Relaxed structures: Sr3Ge2As4

Biaxial strain was applied to Sr3Ge2As4 in the (001) plane. Positive strain is tensile. The atoms and the rest of the lattice relaxed, so that the only stress is the imposed one.

Sr3Ge2As4 (P21/c), relaxed in PBEsol (VASP):
{"group": "P2_1/c", "cell": {"a": 7.591, "b": 18.413, "c": 7.448, "beta": 111.72}, "sites": [["As", "4e", 0.007, 0.0597, 0.7518], ["As", "4e", 0.0383, 0.186, 0.2194], ["As", "4e", 0.497, 0.0676, 0.242], ["As", "4e", 0.4976, 0.6979, 0.7771], ["Ge", "4e", 0.2114, 0.128, 0.0282], ["Ge", "4e", 0.3141, 0.2402, 0.9139], ["Sr", "4e", 0.2185, 0.6844, 0.0121], ["Sr", "4e", 0.2555, 0.5625, 0.5118], ["Sr", "4e", 0.2605, 0.0598, 0.5025]]}

Sr3Ge2As4 (P21/c), -2% biaxial strain in the (001) plane, relaxed in PBEsol (VASP):
{"group": "P2_1/c", "cell": {"a": 7.441, "b": 18.045, "c": 7.536, "beta": 110.98}, "sites": [["As", "4e", 0.0091, 0.0596, 0.7546], ["As", "4e", 0.036, 0.1858, 0.2212], ["As", "4e", 0.496, 0.6972, 0.7795], ["As", "4e", 0.4987, 0.0669, 0.2419], ["Ge", "4e", 0.2117, 0.1275, 0.0298], ["Ge", "4e", 0.3156, 0.2406, 0.9135], ["Sr", "4e", 0.2174, 0.6843, 0.013], ["Sr", "4e", 0.2576, 0.5638, 0.5131], ["Sr", "4e", 0.2597, 0.059, 0.5006]]}

Sr3Ge2As4 (P21/c), -1% biaxial strain in the (001) plane, relaxed in PBEsol (VASP):
{"group": "P2_1/c", "cell": {"a": 7.517, "b": 18.229, "c": 7.49, "beta": 111.34}, "sites": [["As", "4e", 0.0081, 0.0597, 0.7531], ["As", "4e", 0.0372, 0.1859, 0.2205], ["As", "4e", 0.4968, 0.6975, 0.7781], ["As", "4e", 0.4979, 0.0673, 0.2418], ["Ge", "4e", 0.2115, 0.1277, 0.029], ["Ge", "4e", 0.3148, 0.2405, 0.9139], ["Sr", "4e", 0.218, 0.6844, 0.0126], ["Sr", "4e", 0.2564, 0.5631, 0.5124], ["Sr", "4e", 0.2602, 0.0594, 0.5015]]}

Sr3Ge2As4 (P21/c), +1% biaxial strain in the (001) plane, relaxed in PBEsol (VASP):
{"group": "P2_1/c", "cell": {"a": 7.669, "b": 18.597, "c": 7.402, "beta": 112.1}, "sites": [["As", "4e", 0.006, 0.0598, 0.75], ["As", "4e", 0.0393, 0.1861, 0.2183], ["As", "4e", 0.4963, 0.0681, 0.2416], ["As", "4e", 0.4983, 0.6981, 0.7753], ["Ge", "4e", 0.2112, 0.1283, 0.0271], ["Ge", "4e", 0.3133, 0.2401, 0.9144], ["Sr", "4e", 0.2191, 0.6845, 0.0115], ["Sr", "4e", 0.2543, 0.5617, 0.5111], ["Sr", "4e", 0.2611, 0.0603, 0.5033]]}

Sr3Ge2As4 (P21/c), +2% biaxial strain in the (001) plane, relaxed in PBEsol (VASP):
{"group": "P2_1/c", "cell": {"a": 7.745, "b": 18.781, "c": 7.359, "beta": 112.49}, "sites": [["As", "4e", 0.005, 0.0599, 0.7484], ["As", "4e", 0.0402, 0.1862, 0.2171], ["As", "4e", 0.4955, 0.0684, 0.2416], ["As", "4e", 0.499, 0.6985, 0.7739], ["Ge", "4e", 0.2112, 0.1286, 0.0262], ["Ge", "4e", 0.3126, 0.24, 0.9145], ["Sr", "4e", 0.2197, 0.6845, 0.0108], ["Sr", "4e", 0.2533, 0.5609, 0.5105], ["Sr", "4e", 0.2615, 0.0608, 0.5042]]}

Sr3Ge2As4 (P21/c), +2% biaxial strain in the (001) plane, other dimensions held, relaxed in PBEsol (VASP):
{"group": "P2_1/c", "cell": {"a": 7.745, "b": 18.781, "c": 7.467, "beta": 112.11}, "sites": [["As", "4e", 0.0069, 0.0607, 0.7514], ["As", "4e", 0.0415, 0.1862, 0.2179], ["As", "4e", 0.4949, 0.0683, 0.2407], ["As", "4e", 0.4998, 0.1986, 0.7241], ["Ge", "4e", 0.212, 0.1289, 0.0272], ["Ge", "4e", 0.3131, 0.2402, 0.9143], ["Sr", "4e", 0.22, 0.6845, 0.0117], ["Sr", "4e", 0.2538, 0.5609, 0.5105], ["Sr", "4e", 0.2607, 0.0605, 0.5027]]}
